Computed properties of Ba2SrIn2As3P (Cm)

Ba2SrIn2As3P was built from Ba2SrIn2As4 (C2/m) by replacing 25% of the As by P in an ordered pattern.

We optimised the atoms and lattice with plane-wave HSE06 in VASP, keeping the symmetry. For comparison we relaxed it with r2SCAN (VASP) and the machine-learned potential MACE-MPA-0+D3(BJ).

Computing times, on virtual CPUs of a shared AMD EPYC server
Method | k-points | One run
HSE06 (VASP) | 3×2×3 | 11 min on 16 CPUs
r2SCAN (VASP) | 6×4×6 | 3.6 min on 8 CPUs
MACE-MPA-0+D3(BJ) | n/a | under 1 s on 1 CPU
One run is the wall time to compute the 9-atom cell from scratch, at fixed geometry with those k-points, plus any analysis of its bands, orbitals and charges, which differs between methods. Semilocal runs correct the energies, forces and stresses of HSE06 (VASP) for a coarse k-mesh, and a single run's time leaves them out.

The formation energy's elemental references include orthorhombic P. The HSE06 k-mesh is coarse, which can put its gap about 0.1 eV off.

data_Ba2SrIn2As3P
_symmetry_space_group_name_H-M 'Cm'
_symmetry_Int_Tables_number 8
_cell_length_a 16.635
_cell_length_b 4.326
_cell_length_c 7.854
_cell_angle_alpha 90
_cell_angle_beta 108.82
_cell_angle_gamma 90
loop_
_atom_site_label
_atom_site_fract_x
_atom_site_fract_y
_atom_site_fract_z
P1 0.7852 0 0.803
As1 0.2138 0 0.2023
As2 0.5242 0 0.729
As3 0.4745 0 0.2696
Sr1 0.0002 0 0.0008
In1 0.6695 0 0.9842
In2 0.3316 0 0.0074
Ba1 0.8754 0 0.4541
Ba2 0.1256 0 0.5495

Property | HSE06 | r2SCAN | MACE-MPA-0+D3(BJ)
Band gap (eV) | 0.79 | 0.46 | n/a
Formation energy (eV/atom) | −0.966 | −1.035 | −0.831
Volume per atom (Å³) | 29.72 | 29.89 | 29.12
Bulk modulus (GPa) | n/a | n/a | 43

PBEsol in the program VASP disagrees on the band gap, giving 0.00 eV.

At 0 K, MACE-MPA-0+D3(BJ) finds no imaginary vibration in a supercell of 18 atoms. Its HSE06 energy of mixing from Ba2SrIn2As4 and Ba2SrIn2P4 in the C2/m structure is +6 meV/atom.